Relaxed structures: NbVRu2

One point defect at a time was put into NbVRu2: Ru-on-V antisite; Nb vacancy. The perfect cell has 32 atoms. Its lattice was held, and the atoms relaxed.

A neutral Ru-on-V antisite in NbVRu2 (P4/mmm), 32-atom cell, relaxed in r2SCAN:
{"group": "I4/mmm", "cell": {"a": 8.283, "c": 13.599}, "sites": [["Nb", "4d", 0, 0.5, 0.25], ["Nb", "4e", 0, 0, 0.2522], ["Nb", "8f", 0.25, 0.25, 0.25], ["Ru", "2a", 0, 0, 0], ["Ru", "16n", 0, 0.2504, 0.3935], ["Ru", "16n", 0, 0.2558, 0.1118], ["V", "2b", 0, 0, 0.5], ["V", "4c", 0, 0.5, 0], ["V", "8h", 0.243, 0.243, 0]]}

A neutral Ru-on-V antisite in NbVRu2 (P4/mmm), 32-atom cell, relaxed in PBEsol:
{"group": "I4/mmm", "cell": {"a": 8.231, "c": 13.522}, "sites": [["Nb", "4d", 0, 0.5, 0.25], ["Nb", "4e", 0, 0, 0.2531], ["Nb", "8f", 0.25, 0.25, 0.25], ["Ru", "2a", 0, 0, 0], ["Ru", "16n", 0, 0.2506, 0.3931], ["Ru", "16n", 0, 0.2556, 0.1132], ["V", "2b", 0, 0, 0.5], ["V", "4c", 0, 0.5, 0], ["V", "8h", 0.2413, 0.2413, 0]]}

A neutral Nb vacancy in NbVRu2 (P4/mmm), 32-atom cell, relaxed in r2SCAN:
{"group": "I4/mmm", "cell": {"a": 8.283, "c": 13.599}, "sites": [["Nb", "2b", 0, 0, 0.5], ["Nb", "4c", 0, 0.5, 0], ["Nb", "8h", 0.2107, 0.2107, 0], ["Ru", "16n", 0, 0.2467, 0.1505], ["Ru", "16n", 0, 0.2501, 0.3757], ["V", "4d", 0, 0.5, 0.25], ["V", "4e", 0, 0, 0.2622], ["V", "8f", 0.25, 0.25, 0.25]]}

A neutral Nb vacancy in NbVRu2 (P4/mmm), 32-atom cell, relaxed in PBEsol:
{"group": "I4/mmm", "cell": {"a": 8.231, "c": 13.522}, "sites": [["Nb", "2b", 0, 0, 0.5], ["Nb", "4c", 0, 0.5, 0], ["Nb", "8h", 0.2112, 0.2112, 0], ["Ru", "16n", 0, 0.2463, 0.149], ["Ru", "16n", 0, 0.2499, 0.3756], ["V", "4d", 0, 0.5, 0.25], ["V", "4e", 0, 0, 0.2622], ["V", "8f", 0.25, 0.25, 0.25]]}
